Computed properties of Ba2FeVO6 (P4/mmm)

The starting structure is that of SrFeO3 (Pm-3m), with half of the Fe replaced by V and Sr replaced by Ba in one ordered arrangement.

VASP relaxed the cell in PBE, with PBE PAW potentials (O, V_sv, Fe, Ba_sv), a 520 eV cutoff, Gaussian smearing of 0.1 eV. That geometry also served for r2SCAN (VASP). A copy was also relaxed with the machine-learned potential CHGNet 0.3.0.

Computing times, on virtual CPUs of a shared server
Method | k-points | One run
PBE (VASP) | 9×9×4 | 2.3 min on 16 CPUs
r2SCAN (VASP) | 9×9×4 | 18 min on 8 CPUs
CHGNet 0.3.0 | n/a | under 1 s on 1 CPU
One run is the wall time to compute the 10-atom cell from scratch, at fixed geometry with those k-points, plus any analysis of its bands, orbitals and charges, which differs between methods.

A machine-learned potential finds that this structure, once disturbed, distorts and gains at least 37 meV per atom. PBE often misses the gap of magnetic compounds like this one. The density of states is a broadened average over interpolated bands, and can be 20% or more from the value at the Fermi level itself. The spins were started parallel, and another order may lie lower.

The crystal is tetragonal (P4/mmm). Its primitive cell in extended XYZ format, in Å:
10
Lattice="3.9318 0 0 0 3.9318 0 0 0 8.2962" pbc="T T T"
O 1.966 1.966 6.012
O 0 1.966 0
O 1.966 0 0
O 1.966 1.966 2.284
O 0 1.966 4.148
O 1.966 0 4.148
V 1.966 1.966 4.148
Fe 1.966 1.966 0
Ba 0 0 6.255
Ba 0 0 2.042

Property | Method and value
Formation energy (eV/atom) | PBE gives −2.317
Spin moment per atom (μB) | PBE gives 0.39, r2SCAN gives 0.46
Volume per atom (Å³) | PBE gives 12.83, CHGNet 0.3.0 gives 13.13
Bulk modulus (GPa) | CHGNet 0.3.0 gives 128
Density of states at E_F (states/eV per atom) | PBE gives 0.25, r2SCAN gives 0.15

It has no band gap in PBE, and the states at the Fermi level are mainly Fe d. Local-orbital LDA in the program SIESTA disagrees on the volume per atom, giving 11.66 Å³.

At 0 K, CHGNet 0.3.0 finds it unstable, with imaginary vibration at the zone centre (down to 272i cm⁻¹).